Computed properties of Mo2CSi (P-6m2)

Mo2CSi was derived from W2CSi (P-6m2; itself made from WC by substitution) by replacing W by Mo.

How was it computed?
We optimised the atoms and lattice with plane-wave PBEsol in VASP, keeping the symmetry. For comparison we relaxed it with the machine-learned potential PET-OMat-S.

Computing times, on virtual CPUs of a shared server
Method | k-points | One run
PBEsol (VASP) | 15×15×6 | not given
MS2 (GPAW) | 15×15×6 | 2 min on 2 CPUs
PET-OMat-S | n/a | under 1 s on 1 CPU
One run is the wall time to compute the 4-atom cell from scratch, at fixed geometry with those k-points, plus any analysis of its bands, orbitals and charges, which differs between methods.

The formation energy's elemental references include diamond-cubic C. The plasma energy is the unscreened one, from the bands' slopes on the Fermi surface, which was sampled on a fine grid of its own, and not on the k-mesh. It is not the plasmon's energy, which is shifted by transitions between bands. Among metals that have been measured, Drude fits to optical data mostly come within 10% of such values for simple and noble metals. They are up to about 40% lower for transition metals and their compounds, and lower still for strongly correlated ones. The mean over directions is a root mean square. The product ρλ of resistivity and mean free path follows from the Fermi surface alone, which was sampled on a fine grid of its own, and not on the k-mesh. It assumes one mean free path λ for all electrons, and gives neither ρ nor λ by itself. The smaller it is, the less resistivity a thin film's or wire's surfaces add. As a guide to real films it is rough: among metals that have been measured, fits to resistivity against thickness match it for some, and are larger for most, at times tenfold. The mean over directions is a harmonic one, and can be far from the value in any one direction: here the values in the basal plane and along c differ by a factor of up to 1.6.

Where are the atoms?
data_Mo2CSi
_symmetry_space_group_name_H-M 'P-6m2'
_symmetry_Int_Tables_number 187
_cell_length_a 2.956
_cell_length_b 2.956
_cell_length_c 6.502
_cell_angle_alpha 90
_cell_angle_beta 90
_cell_angle_gamma 120
loop_
_atom_site_label
_atom_site_fract_x
_atom_site_fract_y
_atom_site_fract_z
C1 0.6667 0.3333 0
Si1 0.6667 0.3333 0.5
Mo1 0 0 0.2132

What is known of its stability?
At 0 K, PBEsol finds no imaginary vibration at the zone centre.

What does the calculation predict?
Property | Method and value
Formation energy (eV/atom) | PBEsol gives −0.169, PET-OMat-S gives −0.156
Volume per atom (Å³) | PBEsol gives 12.30, PET-OMat-S gives 12.54
Drude plasma energy (mean over directions), in eV | PBEsol gives 3.99
Resistivity times mean free path, ρλ (mean over directions), in 10⁻¹⁶ Ω m² | PBEsol gives 14.4

It has no band gap in PBEsol, and the states at the Fermi level are mainly Mo d. MS2 in the program GPAW disagrees on the formation energy, giving 0.005 eV/atom.